Crystal record: Rb3BiSe4 (I-43m)

Rb3BiSe4 was built from Rb3SbSe4 (I-43m) by replacing Sb by Bi.

HSE06: hybrid DFT (VASP), gave the structure
G0W0@PBE: many-body GW (ABINIT), at the HSE06 geometry
r2SCAN: meta-GGA DFT (VASP), relaxed for itself
r2SCAN+SOC: meta-GGA DFT (VASP), at the HSE06 geometry

Computing times, on virtual CPUs of a shared Intel Xeon server
Method | k-points | One run
HSE06 (VASP) | 3×3×3 | not given
r2SCAN (VASP) | 5×5×5 | not given
r2SCAN+SOC (VASP) | 5×5×5 | not given
DD-r2SCANH (VASP) | 3×3×3 | not given
G0W0@PBE (ABINIT) | 2×2×2 | 59 min on 8 CPUs
evGW0@PBEsol (VASP) | 2×2×2 | not given
One run is the wall time to compute the 8-atom cell from scratch, at fixed geometry with those k-points, plus any analysis of its bands, orbitals and charges, which differs between methods. One run of DD-r2SCANH (VASP) leaves out the run for its permittivity. Semilocal runs correct the energies, forces and stresses of HSE06 (VASP) for a coarse k-mesh, and a single run's time leaves them out.

The G0W0@PBE gap is rough, as its k-mesh is coarse.

The crystal is cubic, I-43m (No. 217), with a = 8.452 Å. Its sites are Se 8c (0.323, 0.323, 0.323); Rb 6b (0, 0, 1/2); Bi 2a (0, 0, 0). Bi has 4 Se at 2.59 Å.

Property | Method and value
Band gap (eV) | HSE06 gives 1.81, G0W0@PBE gives 2.17, r2SCAN gives 0.98, r2SCAN+SOC gives 1.11
Formation energy (eV/atom) | HSE06 gives −0.851, r2SCAN gives −0.925
Volume per atom (Å³) | HSE06 gives 37.74, r2SCAN gives 36.63
Harmonic-mean electron mass (m_e) | r2SCAN gives 0.678
Harmonic-mean hole mass (m_e) | r2SCAN gives 1.70

In HSE06 the gap is direct. The self-consistent evGW0@PBEsol in the program VASP gives a band gap of 2.39 eV. LDA in the program GPAW disagrees on the volume per atom, giving 32.29 Å³. Local-orbital vdW-DF2 in the program SIESTA disagrees on the band gap, giving 0.13 eV.

At 0 K, PBEsol in the program VASP finds almost no stiffness against one strain.